Relaxed structures: HfCo2PdSi4

In HfCo2PdSi4, every Pd atom was replaced by Ni, Ge or Pt. Each began in the structure of HfCo2PdSi4, and the atoms and the lattice relaxed within its symmetry.

HfCo2NiSi4 (Pm), held on the lattice of HfCo2PdSi4, spin-polarized, relaxed in PBE (VASP):
{"group": "Pm", "cell": {"a": 5.988, "b": 2.984, "c": 6.408, "beta": 103.55}, "sites": [["Co", "1a", 0.5519, 0, 0.6588], ["Co", "1b", 0.9637, 0.5, 0.2559], ["Hf", "1b", 0.415, 0.5, 0.265], ["Ni", "1a", 0.025, 0, 0.8509], ["Si", "1a", 0.1605, 0, 0.5029], ["Si", "1a", 0.6956, 0, 0.0457], ["Si", "1b", 0.3623, 0.5, 0.8442], ["Si", "1b", 0.826, 0.5, 0.5766]]}
